Relaxed structures: Hf4Bi2AsP

One point defect at a time was put into Hf4Bi2AsP: Hf vacancy (next to 3 P); P interstitial; Hf interstitial. The perfect cell has 32 atoms. Its lattice was held, and the atoms relaxed.

Hf4Bi2AsP (P-3m1), relaxed in r2SCAN:
{"group": "P-3m1", "cell": {"a": 3.886, "c": 13.353}, "sites": [["As", "1a", 0, 0, 0], ["Bi", "2d", "1/3", "2/3", 0.7466], ["Hf", "2d", "1/3", "2/3", 0.1054], ["Hf", "2d", "1/3", "2/3", 0.404], ["P", "1b", 0, 0, 0.5]]}

Hf4Bi2AsP (P-3m1), relaxed in PBEsol:
{"group": "P-3m1", "cell": {"a": 3.841, "c": 13.334}, "sites": [["As", "1a", 0, 0, 0], ["Bi", "2d", "1/3", "2/3", 0.7463], ["Hf", "2d", "1/3", "2/3", 0.1052], ["Hf", "2d", "1/3", "2/3", 0.4042], ["P", "1b", 0, 0, 0.5]]}

A neutral Hf vacancy (next to 3 P) in Hf4Bi2AsP (P-3m1), 32-atom cell, relaxed in r2SCAN:
{"group": "P3m1", "cell": {"a": 7.772, "c": 13.353}, "sites": [["As", "1c", "2/3", "1/3", 0.9952], ["As", "3d", 0.1687, 0.3375, 0.003], ["Bi", "1a", 0, 0, 0.745], ["Bi", "1b", "1/3", "2/3", 0.2515], ["Bi", "3d", 0.3221, 0.161, 0.2565], ["Bi", "3d", 0.5013, 0.0026, 0.7468], ["Hf", "1a", 0, 0, 0.1064], ["Hf", "1b", "1/3", "2/3", 0.5995], ["Hf", "1b", "1/3", "2/3", 0.8931], ["Hf", "3d", 0.0003, 0.5001, 0.4025], ["Hf", "3d", 0.3265, 0.1632, 0.8944], ["Hf", "3d", 0.3305, 0.1653, 0.5934], ["Hf", "3d", 0.5051, 0.0102, 0.1085], ["P", "1c", "2/3", "1/3", 0.4981], ["P", "3d", 0.1672, 0.3344, 0.4973]]}

A neutral Hf vacancy (next to 3 P) in Hf4Bi2AsP (P-3m1), 32-atom cell, relaxed in PBEsol:
{"group": "P3m1", "cell": {"a": 7.681, "c": 13.334}, "sites": [["As", "1c", "2/3", "1/3", 0.9948], ["As", "3d", 0.1691, 0.3382, 0.0032], ["Bi", "1a", 0, 0, 0.7447], ["Bi", "1b", "1/3", "2/3", 0.2516], ["Bi", "3d", 0.3195, 0.1597, 0.2583], ["Bi", "3d", 0.5009, 0.0019, 0.7464], ["Hf", "1a", 0, 0, 0.105], ["Hf", "1b", "1/3", "2/3", 0.5972], ["Hf", "1b", "1/3", "2/3", 0.8935], ["Hf", "3d", 0.0024, 0.5012, 0.4035], ["Hf", "3d", 0.3262, 0.1631, 0.8948], ["Hf", "3d", 0.3314, 0.1657, 0.5938], ["Hf", "3d", 0.5055, 0.0109, 0.1081], ["P", "1c", "2/3", "1/3", 0.4977], ["P", "3d", 0.1642, 0.3284, 0.4957]]}

A neutral P interstitial in Hf4Bi2AsP (P-3m1), 32-atom cell, relaxed in r2SCAN:
{"group": "P3m1", "cell": {"a": 7.772, "c": 13.353}, "sites": [["As", "1c", "2/3", "1/3", 0.9878], ["As", "3d", 0.1771, 0.3541, 0.0024], ["Bi", "1a", 0, 0, 0.7448], ["Bi", "1b", "1/3", "2/3", 0.2521], ["Bi", "3d", 0.2707, 0.1353, 0.253], ["Bi", "3d", 0.5035, 0.007, 0.7473], ["Hf", "1a", 0, 0, 0.0782], ["Hf", "1a", 0, 0, 0.4275], ["Hf", "1b", "1/3", "2/3", 0.6015], ["Hf", "1b", "1/3", "2/3", 0.8867], ["Hf", "3d", 0.3188, 0.1594, 0.8966], ["Hf", "3d", 0.3307, 0.1654, 0.5956], ["Hf", "3d", 0.5072, 0.0144, 0.4002], ["Hf", "3d", 0.512, 0.0241, 0.1108], ["P", "1c", "2/3", "1/3", 0.2507], ["P", "1c", "2/3", "1/3", 0.5063], ["P", "3d", 0.1736, 0.3473, 0.5003]]}

A neutral P interstitial in Hf4Bi2AsP (P-3m1), 32-atom cell, relaxed in PBEsol:
{"group": "P3m1", "cell": {"a": 7.681, "c": 13.334}, "sites": [["As", "1c", "2/3", "1/3", 0.9874], ["As", "3d", 0.1774, 0.3547, 0.003], ["Bi", "1a", 0, 0, 0.7443], ["Bi", "1b", "1/3", "2/3", 0.2517], ["Bi", "3d", 0.2707, 0.1353, 0.2533], ["Bi", "3d", 0.5038, 0.0076, 0.7471], ["Hf", "1a", 0, 0, 0.079], ["Hf", "1a", 0, 0, 0.4266], ["Hf", "1b", "1/3", "2/3", 0.6011], ["Hf", "1b", "1/3", "2/3", 0.8868], ["Hf", "3d", 0.318, 0.159, 0.897], ["Hf", "3d", 0.3306, 0.1653, 0.5952], ["Hf", "3d", 0.507, 0.0141, 0.3999], ["Hf", "3d", 0.5126, 0.0252, 0.1108], ["P", "1c", "2/3", "1/3", 0.2521], ["P", "1c", "2/3", "1/3", 0.506], ["P", "3d", 0.1735, 0.347, 0.4999]]}

A neutral Hf interstitial in Hf4Bi2AsP (P-3m1), 32-atom cell, relaxed in r2SCAN:
{"group": "P3m1", "cell": {"a": 7.772, "c": 13.353}, "sites": [["As", "1a", 0, 0, 0.0011], ["As", "3d", 0.0095, 0.5048, 0.9969], ["Bi", "1b", "1/3", "2/3", 0.7457], ["Bi", "1c", "2/3", "1/3", 0.249], ["Bi", "3d", 0.1655, 0.3309, 0.2455], ["Bi", "3d", 0.3814, 0.1907, 0.7468], ["Hf", "1a", 0, 0, 0.6971], ["Hf", "1b", "1/3", "2/3", 0.1033], ["Hf", "1b", "1/3", "2/3", 0.3934], ["Hf", "1c", "2/3", "1/3", 0.5744], ["Hf", "1c", "2/3", "1/3", 0.9084], ["Hf", "3d", 0.1627, 0.3254, 0.8909], ["Hf", "3d", 0.1821, 0.3642, 0.583], ["Hf", "3d", 0.3229, 0.1615, 0.3949], ["Hf", "3d", 0.3384, 0.1692, 0.0993], ["P", "1a", 0, 0, 0.506], ["P", "3d", 0.5021, 0.0043, 0.4833]]}

A neutral Hf interstitial in Hf4Bi2AsP (P-3m1), 32-atom cell, relaxed in PBEsol:
{"group": "P3m1", "cell": {"a": 7.681, "c": 13.334}, "sites": [["As", "1a", 0, 0, 0.0039], ["As", "3d", 0.0112, 0.5056, 0.9958], ["Bi", "1b", "1/3", "2/3", 0.7469], ["Bi", "1c", "2/3", "1/3", 0.2507], ["Bi", "3d", 0.1652, 0.3303, 0.2452], ["Bi", "3d", 0.3843, 0.1921, 0.7461], ["Hf", "1a", 0, 0, 0.6982], ["Hf", "1b", "1/3", "2/3", 0.1034], ["Hf", "1b", "1/3", "2/3", 0.3926], ["Hf", "1c", "2/3", "1/3", 0.5731], ["Hf", "1c", "2/3", "1/3", 0.9089], ["Hf", "3d", 0.1606, 0.3212, 0.8904], ["Hf", "3d", 0.1822, 0.3643, 0.5838], ["Hf", "3d", 0.3201, 0.16, 0.3954], ["Hf", "3d", 0.342, 0.171, 0.0991], ["P", "1a", 0, 0, 0.5072], ["P", "3d", 0.5016, 0.0032, 0.4827]]}
